Relaxed structures: Na2PdC2

In Na2PdC2, one C atom in 12 was replaced by B, P or As. All runs used one cell of 30 atoms, in which the atoms and the lattice relaxed.

B substituting for C in Na2PdC2 (P-3m1), 1 in 12, spin-polarized, relaxed in r2SCAN (VASP):
{"group": "P31m", "cell": {"a": 7.725, "c": 10.542}, "sites": [["B", "1a", 0, 0, 0.6904], ["C", "1a", 0, 0, 0.192], ["C", "1a", 0, 0, 0.3119], ["C", "1a", 0, 0, 0.8227], ["C", "2b", "1/3", "2/3", 0.1884], ["C", "2b", "1/3", "2/3", 0.3082], ["C", "2b", "1/3", "2/3", 0.6885], ["C", "2b", "1/3", "2/3", 0.8083], ["Na", "3c", 0, 0.3309, 0.8577], ["Na", "3c", 0, 0.3357, 0.3603], ["Na", "3c", 0, 0.6585, 0.6415], ["Na", "3c", 0, 0.663, 0.1391], ["Pd", "1a", 0, 0, 0.0058], ["Pd", "1a", 0, 0, 0.5009], ["Pd", "2b", "1/3", "2/3", 0.4982], ["Pd", "2b", "1/3", "2/3", 0.9984]]}

B substituting for C in Na2PdC2 (P-3m1), 1 in 12, spin-polarized, relaxed in PBEsol (VASP):
{"group": "P31m", "cell": {"a": 7.759, "c": 10.485}, "sites": [["B", "1a", 0, 0, 0.3088], ["C", "1a", 0, 0, 0.1753], ["C", "1a", 0, 0, 0.6862], ["C", "1a", 0, 0, 0.8074], ["C", "2b", "1/3", "2/3", 0.1913], ["C", "2b", "1/3", "2/3", 0.3124], ["C", "2b", "1/3", "2/3", 0.6913], ["C", "2b", "1/3", "2/3", 0.8125], ["Na", "3c", 0, 0.3372, 0.8623], ["Na", "3c", 0, 0.3402, 0.3604], ["Na", "3c", 0, 0.666, 0.6382], ["Na", "3c", 0, 0.6693, 0.1419], ["Pd", "1a", 0, 0, 0.4986], ["Pd", "1a", 0, 0, 0.9927], ["Pd", "2b", "1/3", "2/3", 0.0019], ["Pd", "2b", "1/3", "2/3", 0.502]]}

P substituting for C in Na2PdC2 (P-3m1), 1 in 12, relaxed in r2SCAN (VASP):
{"group": "P31m", "cell": {"a": 7.756, "c": 10.678}, "sites": [["C", "1a", 0, 0, 0.1976], ["C", "1a", 0, 0, 0.3151], ["C", "1a", 0, 0, 0.8417], ["C", "2b", "1/3", "2/3", 0.1869], ["C", "2b", "1/3", "2/3", 0.3058], ["C", "2b", "1/3", "2/3", 0.6873], ["C", "2b", "1/3", "2/3", 0.8061], ["Na", "3c", 0, 0.3351, 0.8671], ["Na", "3c", 0, 0.3352, 0.3543], ["Na", "3c", 0, 0.6354, 0.6333], ["Na", "3c", 0, 0.661, 0.1395], ["P", "1a", 0, 0, 0.6928], ["Pd", "1a", 0, 0, 0.0172], ["Pd", "1a", 0, 0, 0.4958], ["Pd", "2b", "1/3", "2/3", 0.4955], ["Pd", "2b", "1/3", "2/3", 0.9969]]}

P substituting for C in Na2PdC2 (P-3m1), 1 in 12, relaxed in PBEsol (VASP):
{"group": "P31m", "cell": {"a": 7.792, "c": 10.623}, "sites": [["C", "1a", 0, 0, 0.1967], ["C", "1a", 0, 0, 0.3153], ["C", "1a", 0, 0, 0.8422], ["C", "2b", "1/3", "2/3", 0.1864], ["C", "2b", "1/3", "2/3", 0.3066], ["C", "2b", "1/3", "2/3", 0.6867], ["C", "2b", "1/3", "2/3", 0.8069], ["Na", "3c", 0, 0.335, 0.8695], ["Na", "3c", 0, 0.3357, 0.3551], ["Na", "3c", 0, 0.6359, 0.6318], ["Na", "3c", 0, 0.6612, 0.138], ["P", "1a", 0, 0, 0.6922], ["Pd", "1a", 0, 0, 0.0173], ["Pd", "1a", 0, 0, 0.4947], ["Pd", "2b", "1/3", "2/3", 0.4957], ["Pd", "2b", "1/3", "2/3", 0.997]]}

As substituting for C in Na2PdC2 (P-3m1), 1 in 12, relaxed in r2SCAN (VASP):
{"group": "P31m", "cell": {"a": 7.771, "c": 10.782}, "sites": [["As", "1a", 0, 0, 0.6935], ["C", "1a", 0, 0, 0.1984], ["C", "1a", 0, 0, 0.3143], ["C", "1a", 0, 0, 0.8512], ["C", "2b", "1/3", "2/3", 0.1872], ["C", "2b", "1/3", "2/3", 0.3051], ["C", "2b", "1/3", "2/3", 0.6878], ["C", "2b", "1/3", "2/3", 0.8056], ["Na", "3c", 0, 0.3351, 0.3546], ["Na", "3c", 0, 0.3373, 0.8696], ["Na", "3c", 0, 0.6318, 0.6286], ["Na", "3c", 0, 0.6606, 0.1395], ["Pd", "1a", 0, 0, 0.0216], ["Pd", "1a", 0, 0, 0.4891], ["Pd", "2b", "1/3", "2/3", 0.4949], ["Pd", "2b", "1/3", "2/3", 0.997]]}

As substituting for C in Na2PdC2 (P-3m1), 1 in 12, relaxed in PBEsol (VASP):
{"group": "P31m", "cell": {"a": 7.806, "c": 10.722}, "sites": [["As", "1a", 0, 0, 0.6914], ["C", "1a", 0, 0, 0.1961], ["C", "1a", 0, 0, 0.3131], ["C", "1a", 0, 0, 0.8499], ["C", "2b", "1/3", "2/3", 0.1866], ["C", "2b", "1/3", "2/3", 0.3059], ["C", "2b", "1/3", "2/3", 0.6871], ["C", "2b", "1/3", "2/3", 0.8064], ["Na", "3c", 0, 0.3393, 0.1389], ["Na", "3c", 0, 0.369, 0.6296], ["Na", "3c", 0, 0.6635, 0.8715], ["Na", "3c", 0, 0.6644, 0.3553], ["Pd", "1a", 0, 0, 0.0202], ["Pd", "1a", 0, 0, 0.4868], ["Pd", "2b", "1/3", "2/3", 0.4952], ["Pd", "2b", "1/3", "2/3", 0.997]]}
